Relaxed structures: CdIn2Se4

One point defect at a time was put into CdIn2Se4: In-on-Cd antisite; F interstitial. The perfect cell has 28 atoms. Its lattice was held, and the atoms relaxed.

CdIn2Se4 (P-42m), relaxed in PBEsol (Quantum ESPRESSO):
{"group": "P-42m", "cell": {"a": 5.774, "c": 5.907}, "sites": [["Cd", "1a", 0, 0, 0], ["In", "2f", 0, 0.5, 0.5], ["Se", "4n", 0.2774, 0.2774, 0.2286]]}

A neutral In-on-Cd antisite in CdIn2Se4 (P-42m), 28-atom cell, relaxed in PBEsol (Quantum ESPRESSO):
{"group": "I-42m", "cell": {"a": 11.548, "c": 11.815}, "sites": [["Cd", "2b", 0, 0, 0.5], ["Cd", "4c", 0, 0.5, 0], ["In", "2a", 0, 0, 0], ["In", "16j", 0.0025, 0.2521, 0.2516], ["Se", "8i", 0.1374, 0.1374, 0.8863], ["Se", "8i", 0.1398, 0.1398, 0.3876], ["Se", "16j", 0.1391, 0.3602, 0.6132]]}

A neutral F interstitial in CdIn2Se4 (P-42m), 28-atom cell, relaxed in PBEsol (Quantum ESPRESSO):
29
Lattice="5.7739 5.9073 -5.7739 -5.7739 -5.9073 -5.7739 -5.7739 5.9073 -5.7739" pbc="T T T"
In -5.727 3.018 -14.46
Se -4.246 7.301 -13.198
In -2.691 8.81 -11.706
In -2.853 2.999 -11.583
Se -4.103 -1.38 -10.076
Se -7.324 1.393 -10.12
Se -9.904 -1.298 -10.004
Se -1.568 1.385 -10
Se -4.203 4.527 -9.976
Se -1.569 7.288 -9.851
In 0.001 3.017 -8.718
In -5.832 2.902 -8.564
Se -7.287 -1.349 -7.387
Se -1.566 -1.262 -7.447
Se -3.978 1.381 -7.443
Se -1.574 4.645 -7.44
Se -4.127 7.293 -7.442
Se 1.671 7.316 -7.446
F -7.026 1.707 -7.126
In -2.844 -2.89 -5.872
Cd 0.097 5.935 -5.856
Cd -5.727 -5.846 -5.827
Cd 0.018 0.027 -5.777
Cd -5.728 0.161 -5.828
In -2.813 3.018 -5.827
Se -4.151 -1.321 -4.251
Se -1.573 1.409 -4.203
In 0.064 2.999 -2.953
Se -1.59 -1.159 -1.69
